Relaxed structures: NiIn2

Films of NiIn2 were cut with (100) or (101) faces. Each has the bulk's composition, and bare surfaces. The in-plane lattice was held at the bulk's, and all atoms relaxed.

The (100) surface of NiIn2 (I4/mcm), 9.5 Å film, relaxed in PBEsol (Quantum ESPRESSO):
18
Lattice="6.3339 0 0 0 5.3834 0 0 0 21.5622" pbc="T T F"
In 1.395 0 6.533
In 4.939 2.692 6.533
Ni 3.167 1.346 7.88
Ni 3.167 4.038 7.88
In 5.279 0 8.588
In 1.055 2.692 8.588
In 2.015 0 9.808
In 4.319 2.692 9.808
Ni 0 1.346 10.781
Ni 0 4.038 10.781
In 4.319 0 11.754
In 2.015 2.692 11.754
In 1.055 0 12.974
In 5.279 2.692 12.974
Ni 3.167 1.346 13.683
Ni 3.167 4.038 13.683
In 4.939 0 15.029
In 1.395 2.692 15.029

The (101) surface of NiIn2 (I4/mcm), 10.3 Å film, relaxed in PBEsol (Quantum ESPRESSO):
15
Lattice="5.2253 -0.0063 0 -1.3805 5.0397 0 0 0 21.8291" pbc="T T F"
In 1.822 4.184 6.433
In 4.642 1.931 6.886
Ni -0.81 4.504 7.01
In 1.873 1.152 8.505
Ni 0.622 3.482 8.922
In 3.214 4.013 9.198
In 4.668 1.781 10.597
Ni 2.035 2.381 10.915
In 0.764 4.763 11.232
In 3.299 3.948 12.631
Ni 3.469 1.307 12.907
In 0.892 1.901 13.324
Ni 4.831 0.195 14.819
In 0.915 4.778 14.943
In 3.83 2.65 15.396
